Relaxed structures: SnSe

Films of SnSe with (110) faces were cut to different thicknesses. Each has the bulk's composition, and bare surfaces. The in-plane lattice was held at the bulk's, and all atoms relaxed.

The (110) surface of SnSe (Fm-3m), 6.3 Å film, relaxed in rev-vdW-DF2 (VASP):
6
Lattice="6.0141 0 0 0 4.2526 0 0 0 17.2023" pbc="T T F"
Sn 0 0 6.551
Se 3.007 0 6.625
Se 0 2.126 8.601
Sn 3.007 2.126 8.601
Se 3.007 0 10.577
Sn 0 0 10.651

The (110) surface of SnSe (Fm-3m), 6.3 Å film, relaxed in SCAN (VASP):
6
Lattice="6.0013 0 0 0 4.2436 0 0 0 17.2023" pbc="T T F"
Sn 0 0 6.595
Se 3.001 0 6.626
Se 0 2.122 8.601
Sn 3.001 2.122 8.601
Sn 0 0 10.608
Se 3.001 0 10.576

The (110) surface of SnSe (Fm-3m), 6.3 Å film, relaxed in LDA (CP2K):
6
Lattice="5.8964 0 0 0 4.1693 0 0 0 17.2023" pbc="T T F"
Sn 0 0 6.571
Se 2.948 0 6.687
Se 0 2.085 8.601
Sn 2.948 2.085 8.601
Se 2.948 0 10.515
Sn 0 0 10.632

The (110) surface of SnSe (Fm-3m), 8.4 Å film, relaxed in r2SCAN (VASP):
8
Lattice="6.0159 0 0 0 4.2539 0 0 0 19.3034" pbc="T T F"
Sn 0 0 6.294
Se 3.008 0 6.595
Se 0 2.127 8.062
Sn 3.008 2.127 8.364
Sn 0 0 10.94
Se 3.008 0 11.242
Se 0 2.127 12.708
Sn 3.008 2.127 13.009

The (110) surface of SnSe (Fm-3m), 8.4 Å film, relaxed in rev-vdW-DF2 (VASP):
8
Lattice="6.0141 0 0 0 4.2526 0 0 0 19.3034" pbc="T T F"
Sn 0 0 6.43
Se 3.007 0 6.618
Se 0 2.126 8.246
Sn 3.007 2.126 8.431
Sn 0 0 10.872
Se 3.007 0 11.057
Se 0 2.126 12.685
Sn 3.007 2.126 12.873

The (110) surface of SnSe (Fm-3m), 8.4 Å film, relaxed in SCAN (VASP):
8
Lattice="6.0013 0 0 0 4.2436 0 0 0 19.3034" pbc="T T F"
Sn 0 0 6.374
Se 3.001 0 6.612
Se 0 2.122 8.15
Sn 3.001 2.122 8.389
Sn 0 0 10.914
Se 3.001 0 11.153
Se 0 2.122 12.692
Sn 3.001 2.122 12.93

The (110) surface of SnSe (Fm-3m), 8.4 Å film, relaxed in LDA (CP2K):
8
Lattice="5.8964 0 0 0 4.1693 0 0 0 19.3034" pbc="T T F"
Sn 0 0 6.548
Se 2.948 0 6.66
Se 0 2.085 8.332
Sn 2.948 2.085 8.435
Sn 0 0 10.868
Se 2.948 0 10.971
Se 0 2.085 12.644
Sn 2.948 2.085 12.755

The (110) surface of SnSe (Fm-3m), 10.5 Å film, relaxed in rev-vdW-DF2 (VASP):
10
Lattice="6.0141 0 0 0 4.2526 0 0 0 21.4045" pbc="T T F"
Sn 0 0 6.566
Se 3.007 0 6.594
Se 0 2.126 8.492
Sn 3.007 2.126 8.504
Sn 0 0 10.702
Se 3.007 0 10.702
Se 0 2.126 12.912
Sn 3.007 2.126 12.901
Sn 0 0 14.839
Se 3.007 0 14.811

The (110) surface of SnSe (Fm-3m), 10.5 Å film, relaxed in SCAN (VASP):
10
Lattice="6.0013 0 0 0 4.2436 0 0 0 21.4045" pbc="T T F"
Sn 0 0 6.579
Se 3.001 0 6.615
Se 0 2.122 8.468
Sn 3.001 2.122 8.494
Sn 0 0 10.702
Se 3.001 0 10.702
Se 0 2.122 12.936
Sn 3.001 2.122 12.911
Sn 0 0 14.826
Se 3.001 0 14.79

The (110) surface of SnSe (Fm-3m), 10.5 Å film, relaxed in LDA (CP2K):
10
Lattice="5.8964 0 0 0 4.1693 0 0 0 21.4045" pbc="T T F"
Sn 0 0 6.644
Se 2.948 0 6.692
Se 0 2.085 8.537
Sn 2.948 2.085 8.554
Sn 0 0 10.702
Se 2.948 0 10.702
Se 0 2.085 12.868
Sn 2.948 2.085 12.85
Se 2.948 0 14.713
Sn 0 0 14.761

The (110) surface of SnSe (Fm-3m), 12.6 Å film, relaxed in r2SCAN (VASP):
12
Lattice="6.0159 0 0 0 4.2539 0 0 0 23.5057" pbc="T T F"
Sn 0 0 6.171
Se 3.008 0 6.412
Se 0 2.127 7.947
Sn 3.008 2.127 8.189
Sn 0 0 10.742
Se 3.008 0 10.967
Se 0 2.127 12.539
Sn 3.008 2.127 12.764
Sn 0 0 15.316
Se 3.008 0 15.559
Se 0 2.127 17.093
Sn 3.008 2.127 17.335

The (110) surface of SnSe (Fm-3m), 12.6 Å film, relaxed in PBEsol (GPAW):
12
Lattice="5.9376 0 0 0 4.1986 0 0 0 23.5057" pbc="T T F"
Sn 0 0 6.512
Se 2.969 0 6.57
Se 0 2.099 8.327
Sn 2.969 2.099 8.384
Sn 0 0 10.797
Se 2.969 0 10.855
Se 0 2.099 12.651
Sn 2.969 2.099 12.709
Sn 0 0 15.122
Se 2.969 0 15.179
Se 0 2.099 16.936
Sn 2.969 2.099 16.993

The (110) surface of SnSe (Fm-3m), 12.6 Å film, relaxed in rev-vdW-DF2 (VASP):
12
Lattice="6.0141 0 0 0 4.2526 0 0 0 23.5057" pbc="T T F"
Sn 0 0 6.41
Se 3.007 0 6.505
Se 0 2.126 8.246
Sn 3.007 2.126 8.339
Sn 0 0 10.772
Se 3.007 0 10.864
Se 0 2.126 12.642
Sn 3.007 2.126 12.734
Sn 0 0 15.167
Se 3.007 0 15.259
Se 0 2.126 17
Sn 3.007 2.126 17.096

The (110) surface of SnSe (Fm-3m), 12.6 Å film, relaxed in SCAN (VASP):
12
Lattice="6.0013 0 0 0 4.2436 0 0 0 23.5057" pbc="T T F"
Sn 0 0 6.263
Se 3.001 0 6.448
Se 0 2.122 8.049
Sn 3.001 2.122 8.235
Sn 0 0 10.76
Se 3.001 0 10.934
Se 0 2.122 12.572
Sn 3.001 2.122 12.745
Sn 0 0 15.271
Se 3.001 0 15.457
Se 0 2.122 17.058
Sn 3.001 2.122 17.242

The (110) surface of SnSe (Fm-3m), 12.6 Å film, relaxed in LDA (CP2K):
12
Lattice="5.8964 0 0 0 4.1693 0 0 0 23.5057" pbc="T T F"
Sn 0 0 6.568
Se 2.948 0 6.607
Se 0 2.085 8.372
Sn 2.948 2.085 8.401
Sn 0 0 10.821
Se 2.948 0 10.849
Se 0 2.085 12.657
Sn 2.948 2.085 12.684
Sn 0 0 15.104
Se 2.948 0 15.134
Se 0 2.085 16.898
Sn 2.948 2.085 16.938
